Computed properties of MnV5Ga2 (P-4m2)

MnV5Ga2 was built from V3Ga (Pm-3n) by replacing 16.7% of the V by Mo in an ordered pattern, then replacing Mo by Mn.

Method
Structure relaxed by PBEsol in the program GPAW. Relaxed separately: the machine-learned potential SevenNet-0, r2SCAN (our DFT code) and rVV10 (our DFT code).

Computing times, on virtual CPUs of a shared Intel Xeon (Granite Rapids) server
Method | k-points | One run
PBEsol (GPAW) | 7×7×7 | not given
rVV10 (our DFT code) | 7×7×7 | 35 s on 1 CPU
r2SCAN (our DFT code) | 7×7×7 | 56 s on 1 CPU
SevenNet-0 | n/a | under 1 s on 1 CPU
One run is the wall time to compute the 8-atom cell from scratch, at fixed geometry with those k-points, plus any analysis of its bands, orbitals and charges, which differs between methods.

The density of states is a broadened average over interpolated bands, and can be 20% or more from the value at the Fermi level itself. The properties listed below are for a state with no moment on Mn. The formation energy's elemental references include antiferromagnetic fcc Mn.

Properties
Method | Formation energy (eV/atom) | Volume per atom (Å³) | Bulk modulus (GPa) | Density of states at E_F (states/eV per atom)
PBEsol | −0.231 | 12.86 | n/a | 1.52
SevenNet-0 | −0.210 | 13.29 | 159 | n/a
r2SCAN | −0.200 | 12.94 | n/a | 1.38
rVV10 | −0.175 | 13.36 | n/a | 1.60

It has no band gap in PBEsol, and the states at the Fermi level are mainly V d.

Stability
At 0 K, SevenNet-0 finds no imaginary vibration in a supercell of 64 atoms.

Structure
The crystal is tetragonal (P-4m2). Its primitive cell in POSCAR format:
MnV5Ga2
1.0
4.6683 0 0
0 4.7214 0
0 0 4.6683
Mn V Ga
1 5 2
Direct
0.5 0.25 0
0.5 0.75 0
0.2528 0.0033 0.5
0.7472 0.0033 0.5
0 0.4967 0.2472
0 0.4967 0.7528
0.5 0.5001 0.5
0 0.9999 0